Computed properties of BaIrRhGa5 (C2/m)

This crystal was derived from BaIr2Ga5 (Immm) by replacing 50% of the Ir by Rh in an ordered pattern.

We optimised the atoms and lattice with plane-wave r2SCAN in our DFT code, keeping the symmetry. For comparison we relaxed it with the hybrid HSE06 (our DFT code), PBEsol (our DFT code) and the machine-learned potential MACE-MPA-0.

Computing times, on virtual CPUs of a shared AMD EPYC server
Method | k-points | One run
r2SCAN (our DFT code) | 5×5×4 | 82 s on 2 CPUs
r2SCAN (GPAW) | 5×5×4 | not given
PBEsol (our DFT code) | 5×5×4 | 2.1 min on 1 CPU
r2SCAN+SOC (our DFT code) | 5×5×4 | 82 s on 6 CPUs
HSE06 (our DFT code) | 5×5×4 | 1.8 min on 8 CPUs
MACE-MPA-0 | n/a | under 1 s on 1 CPU
PBEsol+DMFT (w2dynamics) | 6×6×4 | not given
One run is the wall time to compute the 16-atom cell from scratch, at fixed geometry with those k-points, plus any analysis of its bands, orbitals and charges, which differs between methods. DMFT's k-points and times are for primitive cells, which can have fewer atoms, and one run covers its bands and all the iterations of its loop.

HSE06 tends to make a metal's bands too wide and its moments too large, so a GGA is often nearer to measurement. The density of states is a broadened average over interpolated bands, and can be 20% or more from the value at the Fermi level itself. The k-mesh alone can make changes of about 3% in the density of states, so its trend here is hardly resolved.

The crystal is monoclinic, C2/m (No. 12), with a = 11.525 Å, b = 7.128 Å, c = 8.449 Å, β = 111.5°. Its sites are Ga 4i (0.4965, 0, 0.272), 8j (0.3311, 0.195, 0.415), 8j (0.1713, 0.309, 0.085); Ba 4i (0.0023, 0, 0.252); Rh 4i (0.2793, 0, 0.139); Ir 4i (0.2834, 0, 0.643).

Property | Method and value
Formation energy (eV/atom) | r2SCAN gives −0.583, HSE06 gives −0.637, PBEsol gives −0.533, MACE-MPA-0 gives −0.532
Volume per atom (Å³) | r2SCAN gives 20.18, HSE06 gives 20.22, PBEsol gives 19.18, MACE-MPA-0 gives 20.55
Bulk modulus (GPa) | MACE-MPA-0 gives 49
Density of states within 0.4 eV of E_F (states/eV per atom) | r2SCAN gives 0.41, HSE06 gives 0.36, PBEsol gives 0.45

It has no band gap in r2SCAN. It has none in HSE06 either. Dynamical mean-field theory (PBEsol+DMFT in w2dynamics; U = 4.5 eV and J = 0.67 eV on Rh d) describes the paramagnet at 600 K. Such results depend on U and J. The paramagnet is a Fermi liquid. It has a mass enhancement of 1.0 and no large unscreened d moment.

At 0 K, MACE-MPA-0 finds no imaginary vibration in a supercell of 64 atoms.